Relaxed structures: TaMo6

Biaxial strain was applied to TaMo6 in the (0001) plane. Positive strain is tensile. Indices refer to the conventional cell of the ordered crystal (R-3m). On the cubic axes of the simpler crystal in which Ta and Mo aren't told apart, (0001) is of the type {111}. The atoms and the rest of the lattice relaxed, so that the only stress is the imposed one.

TaMo6 (R-3m), relaxed in optB88-vdW (VASP):
{"group": "R-3m", "cell": {"a": 4.496, "c": 19.269}, "sites": [["Mo", "6c", 0, 0, 0.1441], ["Mo", "6c", 0, 0, 0.2844], ["Mo", "6c", 0, 0, 0.4284], ["Ta", "3a", 0, 0, 0]]}

TaMo6 (R-3m), relaxed in OFR2 (VASP):
{"group": "R-3m", "cell": {"a": 4.465, "c": 19.134}, "sites": [["Mo", "6c", 0, 0, 0.1441], ["Mo", "6c", 0, 0, 0.2844], ["Mo", "6c", 0, 0, 0.4284], ["Ta", "3a", 0, 0, 0]]}

TaMo6 (R-3m), relaxed in LDA (SIESTA):
{"group": "R-3m", "cell": {"a": 4.432, "c": 18.998}, "sites": [["Mo", "6c", 0, 0, 0.1439], ["Mo", "6c", 0, 0, 0.2846], ["Mo", "6c", 0, 0, 0.4284], ["Ta", "3a", 0, 0, 0]]}

TaMo6 (R-3m), -2% biaxial strain in the (0001) plane, relaxed in r2SCAN (our DFT code):
{"group": "R-3m", "cell": {"a": 4.393, "c": 19.621}, "sites": [["Mo", "6c", 0, 0, 0.144], ["Mo", "6c", 0, 0, 0.2843], ["Mo", "6c", 0, 0, 0.4282], ["Ta", "3a", 0, 0, 0]]}

TaMo6 (R-3m), -2% biaxial strain in the (0001) plane, relaxed in PBEsol (our DFT code):
{"group": "R-3m", "cell": {"a": 4.364, "c": 19.494}, "sites": [["Mo", "6c", 0, 0, 0.1439], ["Mo", "6c", 0, 0, 0.2844], ["Mo", "6c", 0, 0, 0.4284], ["Ta", "3a", 0, 0, 0]]}

TaMo6 (R-3m), -2% biaxial strain in the (0001) plane, relaxed in r2SCAN+SOC (our DFT code):
{"group": "R-3m", "cell": {"a": 4.393, "c": 19.623}, "sites": [["Mo", "6c", 0, 0, 0.144], ["Mo", "6c", 0, 0, 0.2843], ["Mo", "6c", 0, 0, 0.4282], ["Ta", "3a", 0, 0, 0]]}

TaMo6 (R-3m), -2% biaxial strain in the (0001) plane, relaxed in HSE06 (our DFT code):
{"group": "R-3m", "cell": {"a": 4.376, "c": 19.516}, "sites": [["Mo", "6c", 0, 0, 0.1442], ["Mo", "6c", 0, 0, 0.2841], ["Mo", "6c", 0, 0, 0.4281], ["Ta", "3a", 0, 0, 0]]}

TaMo6 (R-3m), -1% biaxial strain in the (0001) plane, relaxed in r2SCAN (our DFT code):
{"group": "R-3m", "cell": {"a": 4.438, "c": 19.407}, "sites": [["Mo", "6c", 0, 0, 0.1441], ["Mo", "6c", 0, 0, 0.2844], ["Mo", "6c", 0, 0, 0.4282], ["Ta", "3a", 0, 0, 0]]}

TaMo6 (R-3m), -1% biaxial strain in the (0001) plane, relaxed in PBEsol (our DFT code):
{"group": "R-3m", "cell": {"a": 4.408, "c": 19.284}, "sites": [["Mo", "6c", 0, 0, 0.144], ["Mo", "6c", 0, 0, 0.2844], ["Mo", "6c", 0, 0, 0.4284], ["Ta", "3a", 0, 0, 0]]}

TaMo6 (R-3m), -1% biaxial strain in the (0001) plane, relaxed in r2SCAN+SOC (our DFT code):
{"group": "R-3m", "cell": {"a": 4.438, "c": 19.408}, "sites": [["Mo", "6c", 0, 0, 0.144], ["Mo", "6c", 0, 0, 0.2844], ["Mo", "6c", 0, 0, 0.4282], ["Ta", "3a", 0, 0, 0]]}

TaMo6 (R-3m), -1% biaxial strain in the (0001) plane, relaxed in HSE06 (our DFT code):
{"group": "R-3m", "cell": {"a": 4.421, "c": 19.312}, "sites": [["Mo", "6c", 0, 0, 0.1443], ["Mo", "6c", 0, 0, 0.2841], ["Mo", "6c", 0, 0, 0.4281], ["Ta", "3a", 0, 0, 0]]}

TaMo6 (R-3m), +1% biaxial strain in the (0001) plane, relaxed in r2SCAN (our DFT code):
{"group": "R-3m", "cell": {"a": 4.527, "c": 19.028}, "sites": [["Mo", "6c", 0, 0, 0.1442], ["Mo", "6c", 0, 0, 0.2844], ["Mo", "6c", 0, 0, 0.4283], ["Ta", "3a", 0, 0, 0]]}

TaMo6 (R-3m), +1% biaxial strain in the (0001) plane, relaxed in PBEsol (our DFT code):
{"group": "R-3m", "cell": {"a": 4.497, "c": 18.91}, "sites": [["Mo", "6c", 0, 0, 0.1441], ["Mo", "6c", 0, 0, 0.2845], ["Mo", "6c", 0, 0, 0.4285], ["Ta", "3a", 0, 0, 0]]}

TaMo6 (R-3m), +1% biaxial strain in the (0001) plane, relaxed in r2SCAN+SOC (our DFT code):
{"group": "R-3m", "cell": {"a": 4.528, "c": 19.031}, "sites": [["Mo", "6c", 0, 0, 0.1442], ["Mo", "6c", 0, 0, 0.2844], ["Mo", "6c", 0, 0, 0.4283], ["Ta", "3a", 0, 0, 0]]}

TaMo6 (R-3m), +1% biaxial strain in the (0001) plane, relaxed in HSE06 (our DFT code):
{"group": "R-3m", "cell": {"a": 4.51, "c": 18.95}, "sites": [["Mo", "6c", 0, 0, 0.1445], ["Mo", "6c", 0, 0, 0.2841], ["Mo", "6c", 0, 0, 0.4283], ["Ta", "3a", 0, 0, 0]]}

TaMo6 (R-3m), +2% biaxial strain in the (0001) plane, relaxed in r2SCAN (our DFT code):
{"group": "R-3m", "cell": {"a": 4.572, "c": 18.864}, "sites": [["Mo", "6c", 0, 0, 0.1443], ["Mo", "6c", 0, 0, 0.2844], ["Mo", "6c", 0, 0, 0.4283], ["Ta", "3a", 0, 0, 0]]}

TaMo6 (R-3m), +2% biaxial strain in the (0001) plane, relaxed in PBEsol (our DFT code):
{"group": "R-3m", "cell": {"a": 4.542, "c": 18.743}, "sites": [["Mo", "6c", 0, 0, 0.1442], ["Mo", "6c", 0, 0, 0.2845], ["Mo", "6c", 0, 0, 0.4284], ["Ta", "3a", 0, 0, 0]]}

TaMo6 (R-3m), +2% biaxial strain in the (0001) plane, relaxed in optB88-vdW (VASP):
{"group": "R-3m", "cell": {"a": 4.586, "c": 18.918}, "sites": [["Mo", "6c", 0, 0, 0.1442], ["Mo", "6c", 0, 0, 0.2845], ["Mo", "6c", 0, 0, 0.4284], ["Ta", "3a", 0, 0, 0]]}

TaMo6 (R-3m), +2% biaxial strain in the (0001) plane, relaxed in r2SCAN+SOC (our DFT code):
{"group": "R-3m", "cell": {"a": 4.573, "c": 18.867}, "sites": [["Mo", "6c", 0, 0, 0.1443], ["Mo", "6c", 0, 0, 0.2844], ["Mo", "6c", 0, 0, 0.4283], ["Ta", "3a", 0, 0, 0]]}

TaMo6 (R-3m), +2% biaxial strain in the (0001) plane, relaxed in OFR2 (VASP):
{"group": "R-3m", "cell": {"a": 4.554, "c": 18.788}, "sites": [["Mo", "6c", 0, 0, 0.1442], ["Mo", "6c", 0, 0, 0.2845], ["Mo", "6c", 0, 0, 0.4284], ["Ta", "3a", 0, 0, 0]]}

TaMo6 (R-3m), +2% biaxial strain in the (0001) plane, relaxed in HSE06 (our DFT code):
{"group": "R-3m", "cell": {"a": 4.555, "c": 18.797}, "sites": [["Mo", "6c", 0, 0, 0.1445], ["Mo", "6c", 0, 0, 0.2841], ["Mo", "6c", 0, 0, 0.4283], ["Ta", "3a", 0, 0, 0]]}

TaMo6 (R-3m), +2% biaxial strain in the (0001) plane, relaxed in LDA (SIESTA):
{"group": "R-3m", "cell": {"a": 4.521, "c": 18.647}, "sites": [["Mo", "6c", 0, 0, 0.1441], ["Mo", "6c", 0, 0, 0.2846], ["Mo", "6c", 0, 0, 0.4284], ["Ta", "3a", 0, 0, 0]]}

TaMo6 (R-3m), +2% biaxial strain in the (0001) plane, other dimensions held, relaxed in r2SCAN (our DFT code):
{"group": "R-3m", "cell": {"a": 4.572, "c": 19.211}, "sites": [["Mo", "6c", 0, 0, 0.1443], ["Mo", "6c", 0, 0, 0.2843], ["Mo", "6c", 0, 0, 0.4283], ["Ta", "3a", 0, 0, 0]]}

TaMo6 (R-3m), +2% biaxial strain in the (0001) plane, other dimensions held, relaxed in PBEsol (our DFT code):
{"group": "R-3m", "cell": {"a": 4.542, "c": 19.089}, "sites": [["Mo", "6c", 0, 0, 0.1442], ["Mo", "6c", 0, 0, 0.2844], ["Mo", "6c", 0, 0, 0.4284], ["Ta", "3a", 0, 0, 0]]}

TaMo6 (R-3m), +2% biaxial strain in the (0001) plane, other dimensions held, relaxed in r2SCAN+SOC (our DFT code):
{"group": "R-3m", "cell": {"a": 4.573, "c": 19.211}, "sites": [["Mo", "6c", 0, 0, 0.1443], ["Mo", "6c", 0, 0, 0.2843], ["Mo", "6c", 0, 0, 0.4283], ["Ta", "3a", 0, 0, 0]]}

TaMo6 (R-3m), +2% biaxial strain in the (0001) plane, other dimensions held, relaxed in HSE06 (our DFT code):
{"group": "R-3m", "cell": {"a": 4.555, "c": 19.126}, "sites": [["Mo", "6c", 0, 0, 0.1445], ["Mo", "6c", 0, 0, 0.284], ["Mo", "6c", 0, 0, 0.4283], ["Ta", "3a", 0, 0, 0]]}
